Relaxed structures: WSSe

In WSSe, one S atom in 12 was replaced by Cl or Te. All runs used one cell of 36 atoms, in which the atoms and the lattice relaxed.

Cl substituting for S in WSSe (R3m), 1 in 12, relaxed in PBE+D3(BJ) (VASP):
36
Lattice="6.4259 -1.8536 6.233 -1.6077 -6.4918 -6.233 8.0319 -0.9264 -6.2323" pbc="T T T"
S 3.213 -5.563 -7.851
S 6.429 -5.562 -7.853
W 1.603 -6.493 -6.306
W 4.823 -6.492 -6.312
W 8.034 -6.484 -6.305
W 6.421 -3.711 -6.309
Se 8.023 -8.35 -4.583
Se 11.238 -8.345 -4.562
Se 0.005 -5.558 -4.567
Se 3.213 -5.563 -4.582
Se 6.425 -5.564 -4.581
Se 9.635 -5.568 -4.562
Se 4.818 -2.781 -4.581
Se 8.034 -2.78 -4.584
Cl 4.813 -4.639 -1.69
S 3.206 -7.424 -1.621
S 6.43 -7.418 -1.616
S 1.598 -4.639 -1.621
S 8.037 -4.64 -1.625
S 11.248 -4.632 -1.62
S 9.628 -1.86 -1.606
S 0.009 -1.85 -1.606
S 3.215 -1.849 -1.616
S 6.424 -1.847 -1.625
W 4.818 -8.324 -0.07
W 3.176 -5.584 -0.063
W 6.459 -5.577 -0.062
W 9.639 -5.558 -0.079
W 1.624 -2.792 -0.07
W 8.007 -2.796 -0.072
W 11.252 -2.781 -0.072
W 4.824 -2.746 -0.062
Se 4.817 -4.637 1.628
Se 8.036 -4.646 1.666
Se 3.221 -1.852 1.666
Se 6.418 -1.845 1.666

Te substituting for S in WSSe (R3m), 1 in 12, relaxed in PBE+D3(BJ) (VASP):
36
Lattice="6.4654 -1.8666 6.3 -1.6162 -6.5325 -6.3 8.0815 -0.9335 -6.2998" pbc="T T T"
S 3.232 -5.6 -7.888
S 6.46 -5.595 -7.9
W 11.268 -6.559 -6.369
W 1.605 -6.539 -6.357
W 4.854 -6.525 -6.351
W 8.081 -6.536 -6.374
W 6.467 -3.732 -6.36
Se 3.212 -5.611 -4.65
Se 6.491 -5.607 -4.657
Se 4.855 -2.774 -4.657
Se 8.086 -8.397 -4.648
Se 11.309 -8.407 -4.644
Se -0.008 -5.609 -4.634
Se 9.689 -5.601 -4.644
Se 8.081 -2.8 -4.643
Te 4.856 -4.662 -1.955
S 3.224 -7.489 -1.607
S 6.474 -7.487 -1.597
S 1.591 -4.662 -1.607
S 8.115 -4.667 -1.591
S 11.316 -4.674 -1.6
S -0.003 -1.868 -1.598
S 9.691 -1.871 -1.606
S 3.219 -1.849 -1.597
S 6.482 -1.838 -1.591
W 6.514 -5.626 -0.059
W 9.707 -5.599 -0.051
W 1.613 -2.801 -0.062
W 8.085 -2.798 -0.058
W 11.311 -2.799 -0.074
W 4.85 -2.744 -0.059
Se 4.847 -4.667 1.59
Se 8.092 -4.66 1.669
Se 3.22 -1.869 1.666
Se 6.476 -1.861 1.669
W 6.462 -1.869 6.238
